Crystal record: BiInCr2O6 (R3)

The starting structure is that of InSbNi2O6 (R3), with Ni replaced by Cr, and Sb replaced by Bi.

Method
VASP relaxed the atoms and the lattice in PBE+U, with PBE PAW potentials (O, Cr_pv, In_d, Bi), a 520 eV cutoff, Gaussian smearing of 0.05 eV, U = 3.7 eV on Cr d and 5×5×5 k-points along the computed cell's own vectors. r2SCAN was run once at that geometry, with no U, from the same starting spins. Its potential for Cr has the 3p shell in the core. The spins are collinear and spin–orbit coupling is left out, so no moment has an orbital part. An atom's moment is the part within a sphere round it, so the atoms' moments needn't add up to the cell's. In a test, such moments on V to Ni lay typically 0.2 to 0.4 μB from measured ordered moments. In a test, a search of spin orders like the one below ended with antiparallel spins for three in four known antiferromagnets, and with parallel ones for seven in eight ferromagnets.

Computing times, on virtual CPUs of a shared Intel Xeon server
Method | k-points | Work | Runs | Total CPU time
PBE+U (VASP) | 5×5×5 | 1 cell of 10 atoms, relaxed | 5 | 55 min
r2SCAN (VASP) | 5×5×5 | 1 cell of 10 atoms, fixed geometry | 1 | 8.5 min
A total includes any relaxation, mostly from another method's geometry, and further runs for band edges, spin states, other properties or references, whose cells and meshes can differ.

The PBE+U formation energy is against the pure elements, each relaxed by the same method but with no U on Cr. It includes the fitted corrections of Wang et al. (2021) that the Materials Project uses: −0.687 eV for each O and −1.999 eV for each Cr. In a test on known compounds, such values lay typically 0.05 eV per atom from measured enthalpies, and over 0.18 in one case of ten. It doesn't show whether the crystal is stable against other compounds.

Structure
The crystal is trigonal, R3 (No. 146, hexagonal axes), with a = 5.469 Å, c = 13.951 Å. These and the sites are of the conventional cell, and the computed one has 10 atoms.

Element | Site | Position | Spin moment in PBE+U (μB) | Spin moment in r2SCAN (μB)
O | 9b | 0.0740, 0.3161, 0.0918 | −0.02 | 0.00
O | 9b | 0.0164, 0.6250, 0.2576 | −0.02 | 0.00
Cr | 3a | 0, 0, 0.9972 | 2.94 | 2.89
Cr | 3a | 0, 0, 0.4977 | 2.93 | 2.87
In | 3a | 0, 0, 0.2118 | 0.02 | 0.03
Bi | 3a | 0, 0, 0.7215 | 0.02 | 0.02

Results
Net spin moment of the 10-atom cell: PBE+U gives 6.00 μB, r2SCAN gives 6.00 μB
Formation energy: PBE+U gives −2.033 eV/atom
Volume: PBE+U gives 12.05 Å³ per atom

In PBE+U the state given has parallel spins, and a gap at the computed k-points. Its spins started with sizes of 4 μB on Cr. The crystal was first relaxed from a start with parallel spins, and two other patterns of signs were then tried at that geometry. The first state is the one given. The nearest other had antiparallel spins that cancel, and lay within 1 meV per atom of Cr of it, above or below. So small a difference leaves the true order open. The relaxation kept the symmetry of the atoms and their starting spins. Any distortions of under 0.02 Å were then averaged out.